Relaxed structures: Rh2Co3Ni

In Rh2Co3Ni, a fraction x of the Ni atoms was replaced by Ru. Every composition used one cell of 12 atoms with 2 of these sites, and the atoms and the lattice relaxed.

Rh2Co3Ni (C2/m), spin-polarized, relaxed in PBEsol:
{"group": "C2/m", "cell": {"a": 8.378, "b": 2.573, "c": 7.121, "beta": 114.49}, "sites": [["Co", "2b", 0, 0.5, 0], ["Co", "4i", 0.1678, 0, 0.8439], ["Ni", "2d", 0, 0.5, 0.5], ["Rh", "4i", 0.1653, 0, 0.3247]]}

Rh4Co6NiRu (P-1), spin-polarized, relaxed in r2SCAN (doubtful):
{"group": "P-1", "cell": {"a": 4.488, "b": 5.24, "c": 6.806, "alpha": 100.89, "beta": 97.0, "gamma": 107.37}, "sites": [["Co", "2i", 0.0016, 0.2498, 0.0001], ["Co", "2i", 0.4889, 0.162, 0.1521], ["Co", "2i", 0.4914, 0.6581, 0.1579], ["Ni", "1h", 0.5, 0.5, 0.5], ["Rh", "2i", 0.0048, 0.9193, 0.6764], ["Rh", "2i", 0.0068, 0.4226, 0.6778], ["Ru", "1f", 0.5, 0, 0.5]]}

Rh4Co6NiRu (P-1), spin-polarized, relaxed in HSE06 (doubtful):
{"group": "P-1", "cell": {"a": 4.577, "b": 5.367, "c": 6.957, "alpha": 100.11, "beta": 96.76, "gamma": 108.69}, "sites": [["Co", "2i", 0.0074, 0.7495, 0.9998], ["Co", "2i", 0.4922, 0.1733, 0.1658], ["Co", "2i", 0.4969, 0.6652, 0.1622], ["Ni", "1h", 0.5, 0.5, 0.5], ["Rh", "2i", 0.0043, 0.915, 0.6749], ["Rh", "2i", 0.0144, 0.4211, 0.6724], ["Ru", "1f", 0.5, 0, 0.5]]}

Rh2Co3Ru (P-1), spin-polarized, relaxed in PBEsol:
{"group": "P-1", "cell": {"a": 2.605, "b": 4.484, "c": 6.722, "alpha": 76.13, "beta": 78.84, "gamma": 73.13}, "sites": [["Co", "1d", 0.5, 0, 0], ["Co", "2i", 0.166, 0.5154, 0.1523], ["Rh", "2i", 0.1657, 0.9902, 0.6787], ["Ru", "1h", 0.5, 0.5, 0.5]]}

Rh2Co3Ru (P-1), spin-polarized, relaxed in r2SCAN (doubtful):
{"group": "P-1", "cell": {"a": 2.661, "b": 4.554, "c": 6.767, "alpha": 74.44, "beta": 78.67, "gamma": 73.01}, "sites": [["Co", "1d", 0.5, 0, 0], ["Co", "2i", 0.1649, 0.5207, 0.1492], ["Rh", "2i", 0.1691, 0.9835, 0.6786], ["Ru", "1h", 0.5, 0.5, 0.5]]}
